Relaxed structures: Na3PaF8

A uniaxial stress strained Na3PaF8 along [001]. Positive strain is tensile. The atoms and the rest of the lattice relaxed, so that the only stress is the imposed one.

Na3PaF8 (I4/mmm), relaxed in r2SCAN:
{"group": "I4/mmm", "cell": {"a": 5.422, "c": 10.817}, "sites": [["F", "16m", 0.2351, 0.2351, 0.1178], ["Na", "2b", 0, 0, 0.5], ["Na", "4d", 0, 0.5, 0.25], ["Pa", "2a", 0, 0, 0]]}

Na3PaF8 (I4/mmm), relaxed in r2SCAN+rVV10:
{"group": "I4/mmm", "cell": {"a": 5.386, "c": 10.749}, "sites": [["F", "16m", 0.2365, 0.2365, 0.1184], ["Na", "2b", 0, 0, 0.5], ["Na", "4d", 0, 0.5, 0.25], ["Pa", "2a", 0, 0, 0]]}

Na3PaF8 (I4/mmm), -1.2% uniaxial strain along [001], relaxed in r2SCAN:
{"group": "I4/mmm", "cell": {"a": 5.434, "c": 10.687}, "sites": [["F", "16m", 0.2349, 0.2349, 0.1186], ["Na", "2b", 0, 0, 0.5], ["Na", "4d", 0, 0.5, 0.25], ["Pa", "2a", 0, 0, 0]]}

Na3PaF8 (I4/mmm), -1.2% uniaxial strain along [001], relaxed in PBEsol:
{"group": "I4/mmm", "cell": {"a": 5.465, "c": 10.74}, "sites": [["F", "16m", 0.2329, 0.2329, 0.1178], ["Na", "2b", 0, 0, 0.5], ["Na", "4d", 0, 0.5, 0.25], ["Pa", "2a", 0, 0, 0]]}

Na3PaF8 (I4/mmm), -1.2% uniaxial strain along [001], relaxed in r2SCAN+rVV10:
{"group": "I4/mmm", "cell": {"a": 5.399, "c": 10.618}, "sites": [["F", "16m", 0.2363, 0.2363, 0.1192], ["Na", "2b", 0, 0, 0.5], ["Na", "4d", 0, 0.5, 0.25], ["Pa", "2a", 0, 0, 0]]}

Na3PaF8 (I4/mmm), +1.2% uniaxial strain along [001], relaxed in r2SCAN:
{"group": "I4/mmm", "cell": {"a": 5.411, "c": 10.947}, "sites": [["F", "16m", 0.2352, 0.2352, 0.117], ["Na", "2b", 0, 0, 0.5], ["Na", "4d", 0, 0.5, 0.25], ["Pa", "2a", 0, 0, 0]]}

Na3PaF8 (I4/mmm), +1.2% uniaxial strain along [001], relaxed in PBEsol:
{"group": "I4/mmm", "cell": {"a": 5.441, "c": 11.001}, "sites": [["F", "16m", 0.2332, 0.2332, 0.1161], ["Na", "2b", 0, 0, 0.5], ["Na", "4d", 0, 0.5, 0.25], ["Pa", "2a", 0, 0, 0]]}

Na3PaF8 (I4/mmm), +1.2% uniaxial strain along [001], relaxed in r2SCAN+rVV10:
{"group": "I4/mmm", "cell": {"a": 5.375, "c": 10.876}, "sites": [["F", "16m", 0.2366, 0.2366, 0.1176], ["Na", "2b", 0, 0, 0.5], ["Na", "4d", 0, 0.5, 0.25], ["Pa", "2a", 0, 0, 0]]}

Na3PaF8 (I4/mmm), +2.4% uniaxial strain along [001], relaxed in r2SCAN:
{"group": "I4/mmm", "cell": {"a": 5.401, "c": 11.077}, "sites": [["F", "16m", 0.2353, 0.2353, 0.1161], ["Na", "2b", 0, 0, 0.5], ["Na", "4d", 0, 0.5, 0.25], ["Pa", "2a", 0, 0, 0]]}

Na3PaF8 (I4/mmm), +2.4% uniaxial strain along [001], relaxed in PBEsol:
{"group": "I4/mmm", "cell": {"a": 5.431, "c": 11.131}, "sites": [["F", "16m", 0.2333, 0.2333, 0.1152], ["Na", "2b", 0, 0, 0.5], ["Na", "4d", 0, 0.5, 0.25], ["Pa", "2a", 0, 0, 0]]}

Na3PaF8 (I4/mmm), +2.4% uniaxial strain along [001], relaxed in r2SCAN+rVV10:
{"group": "I4/mmm", "cell": {"a": 5.364, "c": 11.005}, "sites": [["F", "16m", 0.2367, 0.2367, 0.1168], ["Na", "2b", 0, 0, 0.5], ["Na", "4d", 0, 0.5, 0.25], ["Pa", "2a", 0, 0, 0]]}

Na3PaF8 (I4/mmm), +2.4% uniaxial strain along [001], other dimensions held, relaxed in r2SCAN:
{"group": "I4/mmm", "cell": {"a": 5.422, "c": 11.077}, "sites": [["F", "16m", 0.2347, 0.2347, 0.1161], ["Na", "2b", 0, 0, 0.5], ["Na", "4d", 0, 0.5, 0.25], ["Pa", "2a", 0, 0, 0]]}

Na3PaF8 (I4/mmm), +2.4% uniaxial strain along [001], other dimensions held, relaxed in PBEsol:
{"group": "I4/mmm", "cell": {"a": 5.453, "c": 11.131}, "sites": [["F", "16m", 0.2326, 0.2326, 0.1152], ["Na", "2b", 0, 0, 0.5], ["Na", "4d", 0, 0.5, 0.25], ["Pa", "2a", 0, 0, 0]]}

Na3PaF8 (I4/mmm), +2.4% uniaxial strain along [001], other dimensions held, relaxed in r2SCAN+rVV10:
{"group": "I4/mmm", "cell": {"a": 5.387, "c": 11.005}, "sites": [["F", "16m", 0.236, 0.236, 0.1167], ["Na", "2b", 0, 0, 0.5], ["Na", "4d", 0, 0.5, 0.25], ["Pa", "2a", 0, 0, 0]]}
